Relaxed structures: Y3Au2

Films of Y3Au2 with (100) faces were cut to different thicknesses. Each has the bulk's composition, and bare surfaces. The in-plane lattice was held at the bulk's, and all atoms relaxed.

Y3Au2 (P4/mbm), relaxed in LDA (SIESTA):
{"group": "P4/mbm", "cell": {"a": 7.99, "c": 3.674}, "sites": [["Au", "4g", 0.1321, 0.6321, 0], ["Y", "2a", 0, 0, 0], ["Y", "4h", 0.1628, 0.3372, 0.5]]}

The (100) surface of Y3Au2 (P4/mbm), 4.0 Å film, relaxed in PBEsol (GPAW):
5
Lattice="8.0551 0 0 0 3.7527 0 0 0 15.6144" pbc="T T F"
Y 1.062 1.876 6.501
Au 6.803 0 6.98
Y 4.028 0 7.807
Au 1.252 0 8.634
Y 6.993 1.876 9.113

The (100) surface of Y3Au2 (P4/mbm), 4.0 Å film, relaxed in LDA (SIESTA):
5
Lattice="7.99 0 0 0 3.674 0 0 0 15.6144" pbc="T T F"
Y 1.085 1.837 6.537
Au 6.739 0 6.94
Y 3.995 0 7.807
Au 1.251 0 8.675
Y 6.905 1.837 9.077

The (100) surface of Y3Au2 (P4/mbm), 8.0 Å film, relaxed in PBEsol (GPAW):
10
Lattice="8.0551 0 0 0 3.7527 0 0 0 19.6374" pbc="T T F"
Y 1.147 1.876 6.676
Au 6.933 0 6.971
Y 4.101 0 7.655
Au 1.146 0 8.895
Y 6.811 1.876 9.262
Y 2.783 1.876 10.376
Au 5.174 0 10.743
Y 0.074 0 11.982
Au 2.906 0 12.667
Y 5.174 1.876 12.961

The (100) surface of Y3Au2 (P4/mbm), 8.0 Å film, relaxed in LDA (SIESTA):
10
Lattice="7.99 0 0 0 3.674 0 0 0 19.6374" pbc="T T F"
Y 1.165 1.837 6.714
Au 6.866 0 6.983
Y 4.066 0 7.665
Au 1.12 0 8.927
Y 6.759 1.837 9.267
Y 2.764 1.837 10.371
Au 5.115 0 10.71
Y 0.071 0 11.972
Au 2.871 0 12.655
Y 5.16 1.837 12.924

The (100) surface of Y3Au2 (P4/mbm), 12.1 Å film, relaxed in PBEsol (GPAW):
15
Lattice="8.0551 0 0 0 3.7527 0 0 0 23.6604" pbc="T T F"
Y 1.129 1.876 6.843
Au 6.899 0 6.92
Y 4.025 0 7.38
Au 1.036 0 9
Y 6.489 1.876 9.123
Y 2.937 1.876 10.287
Au 5.16 0 10.905
Y 0 0 11.83
Au 2.895 0 12.756
Y 5.118 1.876 13.373
Y 1.566 1.876 14.537
Au 7.019 0 14.661
Y 4.03 0 16.28
Au 1.156 0 16.74
Y 6.926 1.876 16.818

The (100) surface of Y3Au2 (P4/mbm), 12.1 Å film, relaxed in LDA (SIESTA):
15
Lattice="7.99 0 0 0 3.674 0 0 0 23.6604" pbc="T T F"
Au 6.854 0 6.947
Y 1.161 1.837 6.879
Y 4.007 0 7.429
Au 1.021 0 9.04
Y 6.457 1.837 9.144
Y 2.914 1.837 10.302
Au 5.124 0 10.914
Y 0 0 11.83
Au 2.866 0 12.746
Y 5.076 1.837 13.358
Y 1.533 1.837 14.516
Au 6.969 0 14.621
Y 3.983 0 16.231
Au 1.136 0 16.714
Y 6.829 1.837 16.782
